Relaxed structures: Ag3CuCl4

In Ag3CuCl4, every Ag atom was replaced by Li, Na, In or Au. Each began in the structure of Ag3CuCl4, and the atoms and the lattice relaxed within its symmetry.

Ag3CuCl4 (I-42m), relaxed in mBEEF (VASP):
{"group": "I-42m", "cell": {"a": 5.969, "c": 11.695}, "sites": [["Ag", "2a", 0, 0, 0], ["Ag", "4d", 0, 0.5, 0.25], ["Cl", "8i", 0.2287, 0.2287, 0.615], ["Cu", "2b", 0, 0, 0.5]]}

Li3CuCl4 (I-42m), relaxed in mBEEF (VASP):
{"group": "I-42m", "cell": {"a": 5.415, "c": 10.833}, "sites": [["Cl", "8i", 0.2488, 0.2488, 0.1256], ["Cu", "2b", 0, 0, 0.5], ["Li", "2a", 0, 0, 0], ["Li", "4d", 0, 0.5, 0.25]]}

Li3CuCl4 (I-42m), relaxed in r2SCAN (our DFT code):
{"group": "I-42m", "cell": {"a": 5.434, "c": 10.861}, "sites": [["Cl", "8i", 0.2475, 0.2475, 0.624], ["Cu", "2b", 0, 0, 0.5], ["Li", "2a", 0, 0, 0], ["Li", "4d", 0, 0.5, 0.25]]}

Li3CuCl4 (I-42m), relaxed in HSE06 (our DFT code):
{"group": "I-42m", "cell": {"a": 5.469, "c": 10.934}, "sites": [["Cl", "8i", 0.2495, 0.2495, 0.6249], ["Cu", "2b", 0, 0, 0.5], ["Li", "2a", 0, 0, 0], ["Li", "4d", 0, 0.5, 0.25]]}

Na3CuCl4 (I-42m), relaxed in mBEEF (VASP):
{"group": "I-42m", "cell": {"a": 5.991, "c": 11.68}, "sites": [["Cl", "8i", 0.2296, 0.2296, 0.616], ["Cu", "2b", 0, 0, 0.5], ["Na", "2a", 0, 0, 0], ["Na", "4d", 0, 0.5, 0.25]]}

Na3CuCl4 (I-42m), relaxed in r2SCAN (our DFT code):
{"group": "I-42m", "cell": {"a": 6.032, "c": 11.594}, "sites": [["Cl", "8i", 0.2263, 0.2263, 0.6144], ["Cu", "2b", 0, 0, 0.5], ["Na", "2a", 0, 0, 0], ["Na", "4d", 0, 0.5, 0.25]]}

Na3CuCl4 (I-42m), relaxed in HSE06 (our DFT code):
{"group": "I-42m", "cell": {"a": 6.062, "c": 11.79}, "sites": [["Cl", "8i", 0.2277, 0.2277, 0.6153], ["Cu", "2b", 0, 0, 0.5], ["Na", "2a", 0, 0, 0], ["Na", "4d", 0, 0.5, 0.25]]}

In3CuCl4 (I-42m), unstable to distortion according to a learned potential, relaxed in mBEEF (VASP):
{"group": "I-42m", "cell": {"a": 6.769, "c": 12.836}, "sites": [["Cl", "8i", 0.2036, 0.2036, 0.6021], ["Cu", "2b", 0, 0, 0.5], ["In", "2a", 0, 0, 0], ["In", "4d", 0, 0.5, 0.25]]}

In3CuCl4 (I-42m), unstable to distortion according to a learned potential, relaxed in HSE06 (our DFT code):
{"group": "I-42m", "cell": {"a": 6.792, "c": 12.728}, "sites": [["Cl", "8i", 0.2057, 0.2057, 0.6028], ["Cu", "2b", 0, 0, 0.5], ["In", "2a", 0, 0, 0], ["In", "4d", 0, 0.5, 0.25]]}

Au3CuCl4 (I-42m), unstable to distortion according to a learned potential, relaxed in mBEEF (VASP):
{"group": "I-42m", "cell": {"a": 5.865, "c": 11.66}, "sites": [["Au", "2a", 0, 0, 0], ["Au", "4d", 0, 0.5, 0.25], ["Cl", "8i", 0.2299, 0.2299, 0.6153], ["Cu", "2b", 0, 0, 0.5]]}

Au3CuCl4 (I-42m), unstable to distortion according to a learned potential, relaxed in r2SCAN (our DFT code):
{"group": "I-42m", "cell": {"a": 5.812, "c": 11.542}, "sites": [["Au", "2a", 0, 0, 0], ["Au", "4d", 0, 0.5, 0.25], ["Cl", "8i", 0.2284, 0.2284, 0.6144], ["Cu", "2b", 0, 0, 0.5]]}

Au3CuCl4 (I-42m), unstable to distortion according to a learned potential, relaxed in HSE06 (our DFT code):
{"group": "I-42m", "cell": {"a": 5.869, "c": 11.659}, "sites": [["Au", "2a", 0, 0, 0], ["Au", "4d", 0, 0.5, 0.25], ["Cl", "8i", 0.2321, 0.2321, 0.6163], ["Cu", "2b", 0, 0, 0.5]]}

Au3CuCl4 (I-42m), held on the lattice of Ag3CuCl4, relaxed in PBEsol (our DFT code):
{"group": "I-42m", "cell": {"a": 5.739, "c": 11.421}, "sites": [["Au", "2a", 0, 0, 0], ["Au", "4d", 0, 0.5, 0.25], ["Cl", "8i", 0.2294, 0.2294, 0.615], ["Cu", "2b", 0, 0, 0.5]]}

Au3CuCl4 (I-42m), held on the lattice of Ag3CuCl4, relaxed in mBEEF (VASP):
{"group": "I-42m", "cell": {"a": 5.968, "c": 11.701}, "sites": [["Au", "2a", 0, 0, 0], ["Au", "4d", 0, 0.5, 0.25], ["Cl", "8i", 0.2296, 0.2296, 0.6152], ["Cu", "2b", 0, 0, 0.5]]}

Au3CuCl4 (I-42m), held on the lattice of Ag3CuCl4, relaxed in r2SCAN (our DFT code):
{"group": "I-42m", "cell": {"a": 5.842, "c": 11.555}, "sites": [["Au", "2a", 0, 0, 0], ["Au", "4d", 0, 0.5, 0.25], ["Cl", "8i", 0.2283, 0.2283, 0.6144], ["Cu", "2b", 0, 0, 0.5]]}

Au3CuCl4 (I-42m), held on the lattice of Ag3CuCl4, relaxed in HSE06 (our DFT code):
{"group": "I-42m", "cell": {"a": 5.905, "c": 11.74}, "sites": [["Au", "2a", 0, 0, 0], ["Au", "4d", 0, 0.5, 0.25], ["Cl", "8i", 0.2323, 0.2323, 0.6164], ["Cu", "2b", 0, 0, 0.5]]}
